Relaxed structures: Na2CO3

In Na2CO3, a fraction x of the Na atoms was replaced by Li. Every composition used one cell of 12 atoms with 4 of these sites, and the atoms and the lattice relaxed.

NaLiCO3 (C2/m), unstable to distortion according to a learned potential, relaxed in PBEsol:
{"group": "C2/m", "cell": {"a": 8.425, "b": 5.429, "c": 5.957, "beta": 107.56}, "sites": [["C", "4i", 0.1426, 0.5, 0.2353], ["Li", "4i", 0.1396, 0.5, 0.7837], ["Na", "2a", 0, 0, 0], ["Na", "2c", 0, 0, 0.5], ["O", "4i", 0.241, 0, 0.864], ["O", "8j", 0.0801, 0.2962, 0.2829]]}

NaLiCO3 (C2/m), unstable to distortion according to a learned potential, relaxed in r2SCAN:
{"group": "C2/m", "cell": {"a": 8.39, "b": 5.434, "c": 5.868, "beta": 107.6}, "sites": [["C", "4i", 0.1445, 0.5, 0.2367], ["Li", "4i", 0.1394, 0.5, 0.7751], ["Na", "2a", 0, 0, 0], ["Na", "2c", 0, 0, 0.5], ["O", "4i", 0.24, 0, 0.8652], ["O", "8j", 0.0825, 0.2971, 0.2861]]}

NaLi3C2O6 (C2/m), unstable to distortion according to a learned potential, relaxed in PBEsol:
{"group": "C2/m", "cell": {"a": 9.25, "b": 4.864, "c": 5.601, "beta": 97.03}, "sites": [["C", "4i", 0.1712, 0.5, 0.2614], ["Li", "2c", 0, 0, 0.5], ["Li", "4i", 0.2389, 0.5, 0.7816], ["Na", "2a", 0, 0, 0], ["O", "4i", 0.2093, 0, 0.8399], ["O", "8j", 0.1141, 0.269, 0.3093]]}

Li2CO3 (C2/m), unstable to distortion according to a learned potential, relaxed in PBEsol:
{"group": "C2/m", "cell": {"a": 8.49, "b": 4.862, "c": 5.322, "beta": 103.19}, "sites": [["C", "4i", 0.1666, 0.5, 0.2452], ["Li", "2a", 0, 0, 0], ["Li", "2c", 0, 0, 0.5], ["Li", "4i", 0.2144, 0.5, 0.7642], ["O", "4i", 0.2028, 0, 0.8417], ["O", "8j", 0.1036, 0.2698, 0.2893]]}
